Relaxed structures: PdCu

In PdCu, one Pd atom in 16 was replaced by Sb, Pb or Bi. All runs used one cell of 32 atoms, in which the atoms and the lattice relaxed.

PdCu (Pm-3m), relaxed in SOGGA11 (VASP):
{"group": "Pm-3m", "cell": {"a": 3.036}, "sites": [["Cu", "1b", 0.5, 0.5, 0.5], ["Pd", "1a", 0, 0, 0]]}

Sb substituting for Pd in PdCu (Pm-3m), 1 in 16, relaxed in r2SCAN (our DFT code):
{"group": "Fm-3m", "cell": {"a": 11.966}, "sites": [["Cu", "32f", 0.1247, 0.1247, 0.3753], ["Cu", "32f", 0.1282, 0.1282, 0.1282], ["Pd", "4b", 0, 0, 0.5], ["Pd", "8c", 0.25, 0.25, 0.25], ["Pd", "24d", 0, 0.25, 0.25], ["Pd", "24e", 0, 0, 0.2484], ["Sb", "4a", 0, 0, 0]]}

Sb substituting for Pd in PdCu (Pm-3m), 1 in 16, relaxed in PBEsol (our DFT code):
{"group": "Fm-3m", "cell": {"a": 11.894}, "sites": [["Cu", "32f", 0.1248, 0.1248, 0.3752], ["Cu", "32f", 0.128, 0.128, 0.128], ["Pd", "4b", 0, 0, 0.5], ["Pd", "8c", 0.25, 0.25, 0.25], ["Pd", "24d", 0, 0.25, 0.25], ["Pd", "24e", 0, 0, 0.2487], ["Sb", "4a", 0, 0, 0]]}

Sb substituting for Pd in PdCu (Pm-3m), 1 in 16, relaxed in SOGGA11 (VASP):
{"group": "Fm-3m", "cell": {"a": 12.197}, "sites": [["Cu", "32f", 0.1246, 0.1246, 0.3754], ["Cu", "32f", 0.1286, 0.1286, 0.1286], ["Pd", "4b", 0, 0, 0.5], ["Pd", "8c", 0.25, 0.25, 0.25], ["Pd", "24d", 0, 0.25, 0.25], ["Pd", "24e", 0, 0, 0.2481], ["Sb", "4a", 0, 0, 0]]}

Sb substituting for Pd in PdCu (Pm-3m), 1 in 16, relaxed in HSE06 (our DFT code):
{"group": "Fm-3m", "cell": {"a": 12.041}, "sites": [["Cu", "32f", 0.1244, 0.1244, 0.3756], ["Cu", "32f", 0.1284, 0.1284, 0.1284], ["Pd", "4b", 0, 0, 0.5], ["Pd", "8c", 0.25, 0.25, 0.25], ["Pd", "24d", 0, 0.25, 0.25], ["Pd", "24e", 0, 0, 0.2467], ["Sb", "4a", 0, 0, 0]]}

Pb substituting for Pd in PdCu (Pm-3m), 1 in 16, relaxed in r2SCAN (our DFT code):
{"group": "Fm-3m", "cell": {"a": 11.99}, "sites": [["Cu", "32f", 0.1248, 0.1248, 0.3752], ["Cu", "32f", 0.1293, 0.1293, 0.1293], ["Pb", "4a", 0, 0, 0], ["Pd", "4b", 0, 0, 0.5], ["Pd", "8c", 0.25, 0.25, 0.25], ["Pd", "24d", 0, 0.25, 0.25], ["Pd", "24e", 0, 0, 0.2491]]}

Pb substituting for Pd in PdCu (Pm-3m), 1 in 16, relaxed in PBEsol (our DFT code):
{"group": "Fm-3m", "cell": {"a": 11.917}, "sites": [["Cu", "32f", 0.1249, 0.1249, 0.3751], ["Cu", "32f", 0.1291, 0.1291, 0.1291], ["Pb", "4a", 0, 0, 0], ["Pd", "4b", 0, 0, 0.5], ["Pd", "8c", 0.25, 0.25, 0.25], ["Pd", "24d", 0, 0.25, 0.25], ["Pd", "24e", 0, 0, 0.2495]]}

Pb substituting for Pd in PdCu (Pm-3m), 1 in 16, relaxed in SOGGA11 (VASP):
{"group": "Fm-3m", "cell": {"a": 12.214}, "sites": [["Cu", "32f", 0.1247, 0.1247, 0.3753], ["Cu", "32f", 0.1294, 0.1294, 0.1294], ["Pb", "4a", 0, 0, 0], ["Pd", "4b", 0, 0, 0.5], ["Pd", "8c", 0.25, 0.25, 0.25], ["Pd", "24d", 0, 0.25, 0.25], ["Pd", "24e", 0, 0, 0.2487]]}

Pb substituting for Pd in PdCu (Pm-3m), 1 in 16, relaxed in HSE06 (our DFT code):
{"group": "Fm-3m", "cell": {"a": 12.068}, "sites": [["Cu", "32f", 0.1245, 0.1245, 0.3755], ["Cu", "32f", 0.1294, 0.1294, 0.1294], ["Pb", "4a", 0, 0, 0], ["Pd", "4b", 0, 0, 0.5], ["Pd", "8c", 0.25, 0.25, 0.25], ["Pd", "24d", 0, 0.25, 0.25], ["Pd", "24e", 0, 0, 0.2475]]}

Bi substituting for Pd in PdCu (Pm-3m), 1 in 16, relaxed in r2SCAN (our DFT code):
{"group": "Fm-3m", "cell": {"a": 12.005}, "sites": [["Bi", "4a", 0, 0, 0], ["Cu", "32f", 0.1248, 0.1248, 0.3752], ["Cu", "32f", 0.13, 0.13, 0.13], ["Pd", "4b", 0, 0, 0.5], ["Pd", "8c", 0.25, 0.25, 0.25], ["Pd", "24d", 0, 0.25, 0.25], ["Pd", "24e", 0, 0, 0.2497]]}

Bi substituting for Pd in PdCu (Pm-3m), 1 in 16, relaxed in PBEsol (our DFT code):
{"group": "Fm-3m", "cell": {"a": 11.932}, "sites": [["Bi", "4a", 0, 0, 0], ["Cu", "32f", 0.1249, 0.1249, 0.3751], ["Cu", "32f", 0.1298, 0.1298, 0.1298], ["Pd", "4b", 0, 0, 0.5], ["Pd", "8c", 0.25, 0.25, 0.25], ["Pd", "24d", 0, 0.25, 0.25], ["Pd", "24e", 0, 0, 0.2499]]}

Bi substituting for Pd in PdCu (Pm-3m), 1 in 16, relaxed in SOGGA11 (VASP):
{"group": "Fm-3m", "cell": {"a": 12.227}, "sites": [["Bi", "4a", 0, 0, 0], ["Cu", "32f", 0.1247, 0.1247, 0.3753], ["Cu", "32f", 0.13, 0.13, 0.13], ["Pd", "4b", 0, 0, 0.5], ["Pd", "8c", 0.25, 0.25, 0.25], ["Pd", "24d", 0, 0.25, 0.25], ["Pd", "24e", 0, 0, 0.2492]]}

Bi substituting for Pd in PdCu (Pm-3m), 1 in 16, relaxed in HSE06 (our DFT code):
{"group": "Fm-3m", "cell": {"a": 12.081}, "sites": [["Bi", "4a", 0, 0, 0], ["Cu", "32f", 0.1246, 0.1246, 0.3754], ["Cu", "32f", 0.13, 0.13, 0.13], ["Pd", "4b", 0, 0, 0.5], ["Pd", "8c", 0.25, 0.25, 0.25], ["Pd", "24d", 0, 0.25, 0.25], ["Pd", "24e", 0, 0, 0.248]]}
